CuGeSb2S5 (P3m1)

This crystal was built from CuGeSb2Te5 (P3m1; itself made from Ge2Sb2Te5 by substitution) by replacing Te by S.

rev-vdW-DF2: plane-wave DFT (VASP), gave the structure

Computing times, on virtual CPUs of a shared server
Method | k-points | One run
rev-vdW-DF2 (VASP) | 10×10×2 | 3.2 min on 12 CPUs
One run is the wall time to compute the 9-atom cell from scratch, at fixed geometry with those k-points, plus any analysis of its bands, orbitals and charges, which differs between methods.

A machine-learned potential finds that this structure, once disturbed, distorts and gains at least 9 meV per atom. The density of states is a broadened average over interpolated bands, and can be 20% or more from the value at the Fermi level itself. The formation energy's elemental references include the S8 molecule. The k-mesh alone can make changes of about 3% in the density of states, so its trend here is hardly resolved.

The crystal is trigonal, P3m1 (No. 156), with a = 3.795 Å, c = 14.931 Å. Its sites are Cu 1c (2/3, 1/3, 0.1032); Ge 1b (1/3, 2/3, 0.9154); Sb 1a (0, 0, 0.6847), 1a (0, 0, 0.3027); S 1a (0, 0, 0.0131), 1c (2/3, 1/3, 0.8095), 1b (1/3, 2/3, 0.1839), 1b (1/3, 2/3, 0.5841), 1c (2/3, 1/3, 0.4033).

Method | Formation energy (eV/atom) | Volume per atom (Å³) | Density of states at E_F (states/eV per atom)
rev-vdW-DF2 | −0.304 | 20.69 | 0.47

It has no band gap in rev-vdW-DF2.